Relaxed structures: ZnSnO3

In ZnSnO3, every Sn atom was replaced by Ge or Hf. Each began in the structure of ZnSnO3, and the atoms and the lattice relaxed within its symmetry.

ZnSnO3 (R3c), relaxed in TPSS (VASP):
{"group": "R3c", "cell": {"a": 5.313, "c": 14.076}, "sites": [["O", "18b", 0.0372, 0.3597, 0.5704], ["Sn", "6a", 0, 0, 0.0021], ["Zn", "6a", 0, 0, 0.2854]]}

ZnSnO3 (R3c), relaxed in PBE (CP2K):
{"group": "R3c", "cell": {"a": 5.38, "c": 14.26}, "sites": [["O", "18b", 0.008, 0.3065, 0.0962], ["Sn", "6a", 0, 0, 0.4967], ["Zn", "6a", 0, 0, 0.216]]}

ZnGeO3 (R3c), relaxed in TPSS (VASP):
{"group": "R3c", "cell": {"a": 5.082, "c": 13.186}, "sites": [["Ge", "6a", 0, 0, 0.499], ["O", "18b", 0.0142, 0.387, 0.7602], ["Zn", "6a", 0, 0, 0.2217]]}

ZnGeO3 (R3c), relaxed in PBE (CP2K):
{"group": "R3c", "cell": {"a": 5.117, "c": 13.33}, "sites": [["Ge", "6a", 0, 0, 0.4975], ["O", "18b", 0.0142, 0.3857, 0.761], ["Zn", "6a", 0, 0, 0.2209]]}

ZnHfO3 (R3c), relaxed in r2SCAN (VASP):
{"group": "R3c", "cell": {"a": 5.274, "c": 14.286}, "sites": [["Hf", "6a", 0, 0, 0.499], ["O", "18b", 0.0155, 0.3143, 0.095], ["Zn", "6a", 0, 0, 0.2175]]}

ZnHfO3 (R3c), relaxed in TPSS (VASP):
{"group": "R3c", "cell": {"a": 5.305, "c": 14.333}, "sites": [["Hf", "6a", 0, 0, 0.4989], ["O", "18b", 0.0153, 0.3128, 0.0955], ["Zn", "6a", 0, 0, 0.216]]}

ZnHfO3 (R3c), relaxed in PBE (CP2K):
{"group": "R3c", "cell": {"a": 5.32, "c": 14.37}, "sites": [["Hf", "6a", 0, 0, 0.0009], ["O", "18b", 0.037, 0.3489, 0.5734], ["Zn", "6a", 0, 0, 0.2776]]}

ZnGeO3 (R3c), held on the lattice of ZnSnO3, relaxed in r2SCAN (VASP):
{"group": "R3c", "cell": {"a": 5.28, "c": 14.04}, "sites": [["Ge", "6a", 0, 0, 0.4915], ["O", "18b", 0.0108, 0.3852, 0.7662], ["Zn", "6a", 0, 0, 0.2114]]}

ZnGeO3 (R3c), held on the lattice of ZnSnO3, relaxed in TPSS (VASP):
{"group": "R3c", "cell": {"a": 5.313, "c": 14.077}, "sites": [["Ge", "6a", 0, 0, 0.4963], ["O", "18b", 0.0153, 0.3877, 0.7643], ["Zn", "6a", 0, 0, 0.2124]]}

ZnGeO3 (R3c), held on the lattice of ZnSnO3, relaxed in PBE (CP2K):
{"group": "R3c", "cell": {"a": 5.379, "c": 14.258}, "sites": [["Ge", "6a", 0, 0, 0.0186], ["O", "18b", 0.0429, 0.342, 0.5627], ["Zn", "6a", 0, 0, 0.292]]}
